Computed properties of Ca3BiNbO7 (I4mm)

Ca3BiNbO7 was derived from Ca3SbVO7 (I4mm; itself made from Sr3Ru2O7 by substitution) by replacing Sb by Bi, then replacing V by Nb.

PBE: plane-wave DFT (VASP), gave the structure

Computing times, on virtual CPUs of a shared server
Method | k-points | One run
PBE (VASP) | 7×7×7 | 5 min on 2 CPUs
One run is the wall time to compute the 12-atom cell from scratch, at fixed geometry with those k-points, plus any analysis of its bands, orbitals and charges, which differs between methods.

An atom moved by 0.8 Å as the cell relaxed, so its bonds may not be those that it was built with. The cell's proportions changed by 46% as it relaxed. A machine-learned potential finds that this structure, once disturbed, distorts and gains at least 131 meV per atom.

data_Ca3BiNbO7
_symmetry_space_group_name_H-M 'I4mm'
_symmetry_Int_Tables_number 107
_cell_length_a 3.877
_cell_length_b 3.877
_cell_length_c 27.655
_cell_angle_alpha 90
_cell_angle_beta 90
_cell_angle_gamma 90
loop_
_atom_site_label
_atom_site_fract_x
_atom_site_fract_y
_atom_site_fract_z
O1 0 0.5 0.1088
O2 0 0.5 0.3591
O3 0 0 0.1844
O4 0 0 0.0401
O5 0 0 0.7735
Ca1 0 0 0.5476
Ca2 0 0 0.3074
Ca3 0 0 0.7016
Nb1 0 0 0.1151
Bi1 0 0 0.8943

Nb has 6 O at 1.92 to 2.07 Å; Bi has 4 O at 2.17 Å.

Property | PBE
Formation energy (eV/atom) | −2.321
Volume per atom (Å³) | 17.32

It has no band gap in PBE. The machine-learned potential MACE-MPA-0 has no result, as it relaxes the crystal to another structure.